Relaxed structures: Ti4Si3Ge

One point defect at a time was put into Ti4Si3Ge: Si vacancy (site 2 of 3); Ti vacancy (site 2 of 2). The perfect cell has 32 atoms. Its lattice was held, and the atoms relaxed.

A neutral Si vacancy (site 2 of 3) in Ti4Si3Ge (P2/m), 32-atom cell, relaxed in PBEsol (GPAW):
{"group": "C2/m", "cell": {"a": 8.577, "b": 14.469, "c": 8.42, "beta": 116.69}, "sites": [["Ge", "4g", 0, 0.1223, 0], ["Ge", "4g", 0, 0.3769, 0], ["Si", "2c", 0, 0, 0.5], ["Si", "4e", 0.25, 0.25, 0], ["Si", "4h", 0, 0.2469, 0.5], ["Si", "4i", 0.2372, 0.5, 0.9897], ["Si", "8j", 0.2489, 0.1274, 0.5004], ["Ti", "4i", 0.1361, 0.5, 0.2656], ["Ti", "4i", 0.14, 0, 0.2639], ["Ti", "8j", 0.1159, 0.373, 0.7388], ["Ti", "8j", 0.1217, 0.1234, 0.7496], ["Ti", "8j", 0.1289, 0.2498, 0.251]]}

A neutral Ti vacancy (site 2 of 2) in Ti4Si3Ge (P2/m), 32-atom cell, relaxed in PBEsol (GPAW):
31
Lattice="4.0394 0 -7.3882 4.2861 -7.2345 0.1483 -4.2861 -7.2345 -0.1483" pbc="T T T"
Ti 5.969 -5.426 -7.299
Ge 1.734 -10.842 -5.566
Ge 1.751 -7.175 -5.564
Ge 1.751 -3.677 -5.564
Si 3.874 -12.66 -5.533
Si 3.89 -9.053 -5.494
Si 3.877 -5.426 -5.526
Si 3.89 -1.799 -5.494
Ge 6.02 -7.245 -5.418
Ti -0.229 -7.201 -3.737
Ti 1.813 -12.66 -3.635
Ti 4.057 -10.885 -3.588
Ti 1.814 -9.07 -3.648
Ti 3.853 -7.212 -3.629
Ti 3.853 -3.64 -3.629
Ti 1.814 -1.782 -3.648
Si -2.366 -7.247 -1.967
Si -0.3 -9.036 -1.917
Si -0.209 -5.426 -1.865
Si 1.92 -10.84 -1.819
Si 3.986 -9.05 -1.769
Si 1.839 -7.174 -1.84
Si 1.839 -3.678 -1.84
Si 3.968 -5.426 -1.746
Ti -2.401 -5.426 -0.192
Ti -0.236 -10.836 -0.051
Ti -2.383 -9.045 -0.131
Ti 1.903 -9.041 0.018
Ti -0.23 -7.23 -0.022
Ti -0.23 -3.622 -0.022
Ti 4.051 -7.251 0.097
